Relaxed structures: PtNiF4

In PtNiF4, one Ni atom in 4 was replaced by Al, Fe or Cu. All runs used one cell of 24 atoms, in which the atoms and the lattice relaxed.

PtNiF4 (Cmmm), spin-polarized, relaxed in PBEsol (Quantum ESPRESSO):
{"group": "Cmmm", "cell": {"a": 6.853, "b": 7.101, "c": 3.104}, "sites": [["F", "4g", 0.1873, 0.5, 0], ["F", "4j", 0, 0.2239, 0.5], ["Ni", "2c", 0, 0.5, 0.5], ["Pt", "2a", 0, 0, 0]]}

Fe substituting for Ni in PtNiF4 (Cmmm), 1 in 4, spin-polarized, relaxed in PBEsol (Quantum ESPRESSO):
{"group": "Immm", "cell": {"a": 6.917, "b": 7.157, "c": 12.358}, "sites": [["F", "4g", 0, 0.2324, 0], ["F", "4h", 0, 0.2251, 0.5], ["F", "8l", 0, 0.2263, 0.2502], ["F", "8m", 0.187, 0.5, 0.1269], ["F", "8m", 0.189, 0.5, 0.376], ["Fe", "2d", 0, 0.5, 0], ["Ni", "2b", 0, 0.5, 0.5], ["Ni", "4j", 0, 0.5, 0.2524], ["Pt", "4i", 0, 0, 0.1252], ["Pt", "4i", 0, 0, 0.3745]]}

Cu substituting for Ni in PtNiF4 (Cmmm), 1 in 4, spin-polarized, relaxed in PBEsol (Quantum ESPRESSO):
{"group": "Immm", "cell": {"a": 6.807, "b": 7.031, "c": 12.655}, "sites": [["Cu", "2d", 0, 0.5, 0], ["F", "4g", 0, 0.2205, 0], ["F", "4h", 0, 0.219, 0.5], ["F", "8l", 0, 0.2212, 0.2491], ["F", "8m", 0.1858, 0.5, 0.3757], ["F", "8m", 0.1925, 0.5, 0.1306], ["Ni", "2b", 0, 0.5, 0.5], ["Ni", "4j", 0, 0.5, 0.2512], ["Pt", "4i", 0, 0, 0.1242], ["Pt", "4i", 0, 0, 0.3729]]}
